Tetragonal HfFe2Pd9 from first principles

The starting structure is a calculated one from the Alexandria database (agm005886929).

Structure relaxed by PBEsol in our DFT code. Also run on that structure: the hybrid HSE06 (our DFT code). Relaxed separately: the machine-learned potential PET-OMat-S.

Computing times, on virtual CPUs of a shared Intel Xeon server
Method | k-points | One run
PBEsol (our DFT code) | 8×8×3 | 3.1 min on 1 CPU
r2SCAN (VASP) | 8×8×3 | not given
mTASK (VASP) | 8×8×3 | not given
HSE06 (our DFT code) | 8×8×3 | 3.7 min on 16 CPUs
HSE12s (our DFT code) | 8×8×3 | 2.9 min on 16 CPUs
PET-OMat-S | n/a | under 1 s on 1 CPU
PBEsol+DMFT (w2dynamics) | 10×10×4 | not given
One run is the wall time to compute the 12-atom cell from scratch, at fixed geometry with those k-points, plus any analysis of its bands, orbitals and charges, which differs between methods. DMFT's k-points and times are for primitive cells, which can have fewer atoms, and one run covers its bands and all the iterations of its loop.

HSE06 tends to make a metal's bands too wide and its moments too large, so a GGA is often nearer to measurement. The density of states is a broadened average over interpolated bands, and can be 20% or more from the value at the Fermi level itself. Bulk HfFe2Pd9 was computed with parallel spins. At its relaxed geometry under PBEsol, the lower of two antiparallel starts ends within 15 meV per magnetic atom, so the true order is left open.

The crystal is tetragonal (P4/mmm). Its primitive cell in extended XYZ format, in Å:
12
Lattice="0 -2.7437 2.7437 0 2.7437 2.7437 -11.5956 0 0" pbc="T T T"
Fe -3.93 0 0
Fe -7.666 0 0
Pd 0 0 2.744
Pd -5.798 1.372 1.372
Pd -5.798 -1.372 1.372
Pd -3.9 0 2.744
Pd -7.695 0 2.744
Pd -2.005 1.372 1.372
Pd -9.59 1.372 1.372
Pd -2.005 -1.372 1.372
Pd -9.59 -1.372 1.372
Hf 0 0 0

At 0 K, PBEsol finds no imaginary vibration at the zone centre.

Property | Method and value
Formation energy (eV/atom) | PBEsol gives −0.342, PET-OMat-S gives −0.364
Spin moment per atom (μB) | PBEsol gives 0.72, HSE06 gives 0.76
Volume per atom (Å³) | PBEsol gives 14.55, PET-OMat-S gives 15.17
Bulk modulus (GPa) | PBEsol gives 199, PET-OMat-S gives 165
Density of states within 0.4 eV of E_F (states/eV per atom) | PBEsol gives 0.84, HSE06 gives 0.32
Shear modulus (GPa) | PBEsol gives 81, PET-OMat-S gives 72

It has no band gap in PBEsol, and the states at the Fermi level are mainly Pd d and Fe d. It has none in HSE06 or HSE12s either. Dynamical mean-field theory (PBEsol+DMFT in w2dynamics; U = 6.6 eV and J = 0.82 eV on Fe d; U = 5.1 eV and J = 0.7 eV on Pd d) describes the paramagnet at 600 K. Such results depend on U and J. The paramagnet is a metal whose carriers scatter strongly off the large moments of Fe, so no mass enhancement is given. It has unscreened d moments of up to 3.0 μB.